Relaxed structures: SiC2N4

In SiC2N4, one C atom in 16 was replaced by Be or Ni. All runs used one cell of 56 atoms, in which the atoms and the lattice relaxed.

SiC2N4 (Pn-3m), relaxed in revPBE0 (VASP):
{"group": "Pn-3m", "origin": 2, "cell": {"a": 6.649}, "sites": [["C", "4b", 0, 0, 0], ["N", "8e", 0.1043, 0.1043, 0.1043], ["Si", "2a", 0.25, 0.25, 0.25]]}

Be substituting for C in SiC2N4 (Pn-3m), 1 in 16, spin-polarized, relaxed in HSE06 (our DFT code):
{"group": "R-3m", "cell": {"a": 18.9, "c": 11.525}, "sites": [["Be", "3b", 0, 0, 0.5], ["C", "9d", 0, 0.5, 0.5], ["C", "18g", 0, 0.248, 0.5], ["C", "18h", 0.084, 0.168, 0.153], ["N", "6c", 0, 0, 0.3716], ["N", "18h", 0.0036, 0.5018, 0.3962], ["N", "18h", 0.0482, 0.0964, 0.1743], ["N", "18h", 0.0937, 0.5468, 0.7982], ["N", "36i", 0.051, 0.4531, 0.2021], ["Si", "6c", 0, 0, 0.225], ["Si", "18h", 0.0029, 0.5014, 0.2507]]}

Be substituting for C in SiC2N4 (Pn-3m), 1 in 16, spin-polarized, relaxed in PBEsol (our DFT code):
{"group": "R-3m", "cell": {"a": 18.952, "c": 11.632}, "sites": [["Be", "3b", 0, 0, 0.5], ["C", "9d", 0, 0.5, 0.5], ["C", "18g", 0, 0.2479, 0.5], ["C", "18h", 0.084, 0.1679, 0.1528], ["N", "6c", 0, 0, 0.372], ["N", "18h", 0.0038, 0.5019, 0.3964], ["N", "18h", 0.0481, 0.0961, 0.1751], ["N", "18h", 0.0936, 0.5468, 0.7964], ["N", "36i", 0.051, 0.4531, 0.2036], ["Si", "6c", 0, 0, 0.2281], ["Si", "18h", 0.003, 0.5015, 0.2519]]}

Be substituting for C in SiC2N4 (Pn-3m), 1 in 16, spin-polarized, relaxed in r2SCAN (our DFT code):
{"group": "R-3m", "cell": {"a": 18.904, "c": 11.545}, "sites": [["Be", "3b", 0, 0, 0.5], ["C", "9d", 0, 0.5, 0.5], ["C", "18g", 0, 0.248, 0.5], ["C", "18h", 0.084, 0.168, 0.1524], ["N", "6c", 0, 0, 0.3712], ["N", "18h", 0.0042, 0.5021, 0.3962], ["N", "18h", 0.0481, 0.0962, 0.1737], ["N", "18h", 0.0936, 0.5468, 0.7973], ["N", "36i", 0.0509, 0.4531, 0.2024], ["Si", "6c", 0, 0, 0.226], ["Si", "18h", 0.003, 0.5015, 0.2511]]}

Be substituting for C in SiC2N4 (Pn-3m), 1 in 16, spin-polarized, relaxed in revPBE0 (VASP):
{"group": "R-3m", "cell": {"a": 18.94, "c": 11.537}, "sites": [["Be", "3b", 0, 0, 0.5], ["C", "9d", 0, 0.5, 0.5], ["C", "18g", 0, 0.248, 0.5], ["C", "18h", 0.084, 0.1681, 0.1534], ["N", "6c", 0, 0, 0.3717], ["N", "18h", 0.0034, 0.5017, 0.396], ["N", "18h", 0.0482, 0.0963, 0.1745], ["N", "18h", 0.0935, 0.5468, 0.7987], ["N", "36i", 0.0509, 0.4531, 0.202], ["Si", "6c", 0, 0, 0.2249], ["Si", "18h", 0.0028, 0.5014, 0.2505]]}

Ni substituting for C in SiC2N4 (Pn-3m), 1 in 16, relaxed in HSE06 (our DFT code):
{"group": "R-3m", "cell": {"a": 18.686, "c": 11.687}, "sites": [["C", "9d", 0, 0.5, 0.5], ["C", "18g", 0, 0.2441, 0.5], ["C", "18h", 0.0856, 0.1712, 0.1542], ["N", "6c", 0, 0, 0.3627], ["N", "18h", 0.0083, 0.5041, 0.6019], ["N", "18h", 0.0489, 0.0978, 0.1675], ["N", "18h", 0.0885, 0.5443, 0.8087], ["N", "36i", 0.0572, 0.4551, 0.2169], ["Ni", "3b", 0, 0, 0.5], ["Si", "6c", 0, 0, 0.2155], ["Si", "18h", 0.0045, 0.5023, 0.2556]]}

Ni substituting for C in SiC2N4 (Pn-3m), 1 in 16, relaxed in PBEsol (our DFT code):
{"group": "R-3m", "cell": {"a": 18.863, "c": 11.83}, "sites": [["C", "9d", 0, 0.5, 0.5], ["C", "18g", 0, 0.2466, 0.5], ["C", "18h", 0.0846, 0.1691, 0.1471], ["N", "6c", 0, 0, 0.363], ["N", "18h", 0.0064, 0.5032, 0.3984], ["N", "18h", 0.0485, 0.097, 0.1698], ["N", "18h", 0.0923, 0.5461, 0.7906], ["N", "36i", 0.0529, 0.4535, 0.209], ["Ni", "3b", 0, 0, 0.5], ["Si", "6c", 0, 0, 0.218], ["Si", "18h", 0.0051, 0.5025, 0.2563]]}

Ni substituting for C in SiC2N4 (Pn-3m), 1 in 16, relaxed in r2SCAN (our DFT code):
{"group": "R-3m", "cell": {"a": 18.519, "c": 11.62}, "sites": [["C", "9d", 0, 0.5, 0.5], ["C", "18g", 0, 0.242, 0.5], ["C", "18h", 0.0866, 0.1733, 0.157], ["N", "6c", 0, 0, 0.3609], ["N", "18h", 0.0163, 0.5081, 0.601], ["N", "18h", 0.0493, 0.0986, 0.1647], ["N", "18h", 0.085, 0.5425, 0.8175], ["N", "36i", 0.0607, 0.4561, 0.2247], ["Ni", "3b", 0, 0, 0.5], ["Si", "6c", 0, 0, 0.2136], ["Si", "18h", 0.0051, 0.5026, 0.2572]]}

Ni substituting for C in SiC2N4 (Pn-3m), 1 in 16, relaxed in r2SCAN+rVV10 (our DFT code):
{"group": "R-3m", "cell": {"a": 18.291, "c": 11.523}, "sites": [["C", "9d", 0, 0.5, 0.5], ["C", "18g", 0, 0.2399, 0.5], ["C", "18h", 0.0878, 0.1756, 0.1592], ["N", "6c", 0, 0, 0.3599], ["N", "18h", 0.0224, 0.5112, 0.6], ["N", "18h", 0.0499, 0.0998, 0.1621], ["N", "18h", 0.0816, 0.5408, 0.8246], ["N", "36i", 0.0595, 0.2691, 0.5651], ["Ni", "3b", 0, 0, 0.5], ["Si", "6c", 0, 0, 0.2114], ["Si", "18h", 0.006, 0.503, 0.259]]}

Ni substituting for C in SiC2N4 (Pn-3m), 1 in 16, relaxed in LDA (CP2K):
{"group": "R-3m", "cell": {"a": 18.33, "c": 11.519}, "sites": [["C", "9d", 0, 0.5, 0.5], ["C", "18g", 0, 0.2403, 0.5], ["C", "18h", 0.0875, 0.175, 0.159], ["N", "6c", 0, 0, 0.3599], ["N", "18h", 0.0214, 0.5107, 0.6006], ["N", "18h", 0.0496, 0.0992, 0.1628], ["N", "18h", 0.0821, 0.541, 0.8233], ["N", "36i", 0.0604, 0.2701, 0.5637], ["Ni", "3b", 0, 0, 0.5], ["Si", "6c", 0, 0, 0.2123], ["Si", "18h", 0.0057, 0.5029, 0.2585]]}
